Computed properties of ScSbO4 (P-4m2)

ScSbO4 was built from ScNbO4 (P-4m2; itself made from HfO2 by substitution) by replacing Nb by Sb.

Method
We optimised the atoms and lattice with plane-wave PBEsol in our DFT code, keeping the symmetry. For comparison we relaxed it with the machine-learned potential MACE-MPA-0.

Computing times, on virtual CPUs of a shared Intel Xeon (Granite Rapids) server
Method | k-points | One run
PBEsol (our DFT code) | 10×10×7 | 30 s on 1 CPU
revTPSS (VASP) | 10×10×7 | not given
MACE-MPA-0 | n/a | under 1 s on 1 CPU
One run is the wall time to compute the 6-atom cell from scratch, at fixed geometry with those k-points, plus any analysis of its bands, orbitals and charges, which differs between methods.

A machine-learned potential finds that this structure, once disturbed, distorts and gains at least 124 meV per atom.

Structure
The crystal is tetragonal (P-4m2). Its primitive cell in extended XYZ format, in Å:
6
Lattice="3.5143 0 0 0 3.5143 0 0 0 5.2273" pbc="T T T"
O 0 1.757 3.595
O 1.757 0 4.158
O 1.757 0 1.632
O 0 1.757 1.07
Sc 0 0 0
Sb 1.757 1.757 2.614

Properties
Band gap (eV): PBEsol gives 0.10
Formation energy (eV/atom): PBEsol gives −2.201, MACE-MPA-0 gives −2.291
Volume per atom (Å³): PBEsol gives 10.76, MACE-MPA-0 gives 10.99
Highest phonon at Γ (cm⁻¹): PBEsol gives 667, MACE-MPA-0 gives 634

Stability
At 0 K, PBEsol finds it unstable, with imaginary vibration at the zone centre (down to 142i cm⁻¹).